Monoclinic MnPtNi4 from first principles

This crystal was modelled from FePdNi4 (C2/m) by replacing Pd by Pt, then replacing Fe by Mn.

VASP relaxed the cell in PBEsol, with PBE PAW potentials (Mn_pv, Ni, Pt), a 500 eV cutoff, Gaussian smearing of 0.1 eV. That geometry also served for r2SCAN (VASP). A copy was also relaxed with the machine-learned potential MACE-MPA-0.

Computing times, on virtual CPUs of a shared Intel Xeon server
Method | k-points | One run
PBEsol (VASP) | 12×12×8 | not given
r2SCAN (VASP) | 12×12×8 | not given
MACE-MPA-0 | n/a | under 1 s on 1 CPU
PBEsol+DMFT (w2dynamics) | 10×10×8 | 9.2 min on 16 CPUs
One run is the wall time to compute the 6-atom cell from scratch, at fixed geometry with those k-points, plus any analysis of its bands, orbitals and charges, which differs between methods. DMFT's k-points and times are for primitive cells, which can have fewer atoms, and one run covers its bands and all the iterations of its loop.

The formation energy's elemental references include antiferromagnetic fcc Mn. The density of states is a broadened average over interpolated bands, and can be 20% or more from the value at the Fermi level itself. Bulk MnPtNi4 was computed with parallel spins. At its relaxed geometry under PBEsol, one antiparallel start ends within 15 meV per magnetic atom, so the true order is left open.

The crystal is monoclinic, C2/m (No. 12), with a = 8.008 Å, b = 3.576 Å, c = 5.091 Å, β = 108.4°. Its sites are Mn 2a (0, 0, 0); Ni 4i (0.329, 0, 0.161), 4i (0.667, 0, 0.327); Pt 2c (0, 0, 1/2).

At 0 K, MACE-MPA-0 finds no imaginary vibration in a supercell of 48 atoms.

Property | PBEsol | MACE-MPA-0 | r2SCAN
Formation energy (eV/atom) | −0.103 | −0.128 | n/a
Spin moment per atom (μB) | 0.95 | n/a | 1.11
Volume per atom (Å³) | 11.53 | 12.16 | n/a
Bulk modulus (GPa) | n/a | 191 | n/a
Density of states at E_F (states/eV per atom) | 1.30 | n/a | 0.72

It has no band gap in PBEsol, and the states at the Fermi level are mainly Ni d. Dynamical mean-field theory (PBEsol+DMFT in w2dynamics; U = 6 eV and J = 0.76 eV on Mn d; U = 8.5 eV and J = 0.93 eV on Ni d) describes the paramagnet at 600 K. Such results depend on U and J. The paramagnet is a metal whose carriers scatter off the localised d electrons of Mn, so no mass enhancement is given. It has unscreened d moments of up to 3.5 μB.